Crystal record: Mo4HgPb (C2/m)

The starting structure is that of Cr2Al (I4/mmm), with Al replaced by equal parts of Hg and Pb and Cr replaced by Mo in one ordered arrangement.

How was it computed?
Structure relaxed by PBEsol in the program GPAW. Also run on that structure: r2SCAN (VASP).

Computing times, on virtual CPUs of a shared server
Method | k-points | One run
PBEsol (GPAW) | 11×11×6 | 2.9 min on 8 CPUs
r2SCAN (VASP) | 11×11×6 | not given
One run is the wall time to compute the 6-atom cell from scratch, at fixed geometry with those k-points, plus any analysis of its bands, orbitals and charges, which differs between methods.

The density of states is a broadened average over interpolated bands, and can be 20% or more from the value at the Fermi level itself.

Where are the atoms?
The crystal is monoclinic (C2/m). Its primitive cell in fractional coordinates:
a, b, c = 5.273, 5.273, 6.599 Å; α, β, γ = 108.2°, 108.2°, 36.67°
Mo 0.3147 0.3147 0.1573
Mo 0.6826 0.6826 0.3412
Mo 0.3174 0.3174 0.6588
Mo 0.6853 0.6853 0.8427
Hg 0 0 0
Pb 0 0 0.5

What does the calculation predict?
Formation energy (eV/atom): PBEsol gives 0.378
Volume per atom (Å³): PBEsol gives 17.25
Density of states at E_F (states/eV per atom): PBEsol gives 0.68, r2SCAN gives 0.62

It has no band gap in PBEsol, and the states at the Fermi level are mainly Mo d. The machine-learned potential SevenNet-l3i5 has no result, as it relaxes the crystal to another structure.

What is known of its stability?
In PBEsol it is unstable against its elements.